Relaxed structures: Ta3NbC4

One point defect at a time was put into Ta3NbC4: C vacancy (next to 6 Ta); Nb vacancy; Ta vacancy. The perfect cell has 32 atoms. Its lattice was held, and the atoms relaxed.

A neutral C vacancy (next to 6 Ta) in Ta3NbC4 (Pm-3m), 32-atom cell, relaxed in PBE (VASP):
{"group": "Im-3m", "cell": {"a": 8.959}, "sites": [["C", "6b", 0, 0, 0.5], ["C", "24h", 0, 0.2496, 0.2496], ["Nb", "8c", 0.25, 0.25, 0.25], ["Ta", "12d", 0, 0.25, 0.5], ["Ta", "12e", 0, 0, 0.2568]]}

A neutral Nb vacancy in Ta3NbC4 (Pm-3m), 32-atom cell, relaxed in PBE (VASP):
{"group": "Im-3m", "cell": {"a": 8.959}, "sites": [["C", "8c", 0.25, 0.25, 0.25], ["C", "12d", 0, 0.25, 0.5], ["C", "12e", 0, 0, 0.2509], ["Nb", "6b", 0, 0, 0.5], ["Ta", "24h", 0, 0.2453, 0.2453]]}

A neutral Ta vacancy in Ta3NbC4 (Pm-3m), 32-atom cell, relaxed in PBE (VASP):
{"group": "I4/mmm", "cell": {"a": 8.959, "c": 8.959}, "sites": [["C", "4d", 0, 0.5, 0.25], ["C", "4e", 0, 0, 0.2477], ["C", "8f", 0.25, 0.25, 0.25], ["C", "8i", 0, 0.2498, 0], ["C", "8j", 0, 0.2522, 0.5], ["Nb", "8h", 0.2437, 0.2437, 0.5], ["Ta", "2a", 0, 0, 0], ["Ta", "4c", 0, 0.5, 0], ["Ta", "16n", 0, 0.2453, 0.2549]]}
